Relaxed structures: KLiTa2O6

In KLiTa2O6, one K atom in 4 was replaced by Sr or Ba. All runs used one cell of 40 atoms, in which the atoms and the lattice relaxed.

Sr substituting for K in KLiTa2O6 (R3), 1 in 4, relaxed in PBEsol (VASP):
{"group": "R3", "cell": {"a": 11.116, "c": 13.844}, "sites": [["K", "9b", 0.003, 0.5026, 0.2455], ["Li", "3a", 0, 0, 0.7985], ["Li", "9b", 0.0229, 0.5209, 0.7944], ["O", "9b", 0.0001, 0.7407, 0.2427], ["O", "9b", 0.0055, 0.274, 0.7387], ["O", "9b", 0.0079, 0.2357, 0.2334], ["O", "9b", 0.0657, 0.1623, 0.9061], ["O", "9b", 0.0691, 0.9049, 0.4053], ["O", "9b", 0.1054, 0.6701, 0.4121], ["O", "9b", 0.1627, 0.1152, 0.0797], ["O", "9b", 0.1716, 0.0782, 0.571], ["Sr", "3a", 0, 0, 0.2506], ["Ta", "3a", 0, 0, 0.4943], ["Ta", "3a", 0, 0, 0.9992], ["Ta", "9b", 0.0025, 0.5015, 0.4947], ["Ta", "9b", 0.1667, 0.3356, 0.3306]]}

Ba substituting for K in KLiTa2O6 (R3), 1 in 4, relaxed in PBEsol (VASP) (doubtful):
{"group": "R3", "cell": {"a": 11.202, "c": 13.937}, "sites": [["Ba", "3a", 0, 0, 0.2455], ["K", "9b", 0.1669, 0.8331, 0.5796], ["Li", "3a", 0, 0, 0.8014], ["Li", "9b", 0.1697, 0.8303, 0.1346], ["O", "9b", 0.0004, 0.7505, 0.7416], ["O", "9b", 0.0004, 0.2501, 0.7416], ["O", "9b", 0.0047, 0.7534, 0.2372], ["O", "9b", 0.0048, 0.2512, 0.2372], ["O", "9b", 0.0807, 0.1616, 0.9037], ["O", "9b", 0.0829, 0.917, 0.4077], ["O", "9b", 0.166, 0.0831, 0.076], ["O", "9b", 0.1712, 0.0855, 0.5709], ["Ta", "3a", 0, 0, 0.4956], ["Ta", "3a", 0, 0, 0.997], ["Ta", "9b", 0.0024, 0.5012, 0.4939], ["Ta", "9b", 0.1679, 0.8321, 0.3314]]}
